Crystal record: MgCdHgTe3 (P-4m2)

The starting structure is that of CdTe (F-43m), with 1/3 of the Cd replaced by Hg and 1/3 of the Cd replaced by Mg in one ordered arrangement.

Method
Our DFT code relaxed the cell in r2SCAN, with our DFT code's soft PAW datasets, plane waves to 500 eV, Gaussian smearing of 0.02 eV. That geometry also served for the hybrid HSE06 (VASP).

Computing times, on virtual CPUs of a shared AMD EPYC server
Method | k-points | One run
r2SCAN (our DFT code) | 6×6×1 | 96 s on 1 CPU
GLLB-SC (GPAW) | 6×6×1 | not given
TASK (GPAW) | 6×6×1 | not given
HSE06 (VASP) | 3×3×1 | not given
DD-r2SCANH (our DFT code) | 3×3×1 | 56 s on 2 CPUs
One run is the wall time to compute the 12-atom cell from scratch, at fixed geometry with those k-points, plus any analysis of its bands, orbitals and charges, which differs between methods. One run of DD-r2SCANH (our DFT code) leaves out the run for its permittivity.

Spin-orbit coupling is left out of the properties listed below, though the crystal holds Hg and Te. For the thermal conductivity, force constants were fitted to randomly displaced supercells, with k-meshes of their own, for the phonons' Boltzmann equation with three-phonon, four-phonon and isotope scattering. The crystal is perfect, ordered and at its 0 K volume, and conduction and scattering by electrons are left out. With r2SCAN or PBEsol, half of about 90 measured crystals came within a fifth and nine in ten within a factor of 2, not counting the softest and most anharmonic, for which no value is given. Heat that tunnels between modes is added, by Wigner's formula. A random alloy can conduct several times less than an ordered one, and tens of times less if its masses differ widely. A learned potential lacks long-range dipole forces, and is typically 10 to 25% from DFT.

Structure
The crystal is tetragonal (P-4m2). Its primitive cell in POSCAR format:
MgCdHgTe3
1.0
4.6316 0 0
0 4.6316 0
0 0 19.4821
Mg Cd Te Hg
2 2 6 2
Direct
0.5 0.5 0.8344
0.5 0.5 0.1656
0 0 0.6688
0 0 0.3312
0 0.5 0.9149
0.5 0 0.0851
0 0.5 0.2465
0.5 0 0.4152
0 0.5 0.5848
0.5 0 0.7535
0 0 0
0.5 0.5 0.5

Stability
At 0 K, r2SCAN finds no imaginary vibration at the zone centre, though PBEsol in our DFT code finds a vibration that is very soft or unstable.

Properties
Property | r2SCAN | HSE06
Band gap (eV) | 1.00 | 1.38
Formation energy (eV/atom) | −0.601 | n/a
Volume per atom (Å³) | 34.83 | n/a
Mean lattice thermal conductivity at 300 K (W/(m K)) | 1.31 | n/a

In r2SCAN the gap is direct; the valence edge is mainly Te p. Local-orbital optB88-vdW in the program CP2K disagrees on the band gap, giving 0.54 eV. LDA in the program VASP disagrees on the band gap, giving 0.57 eV.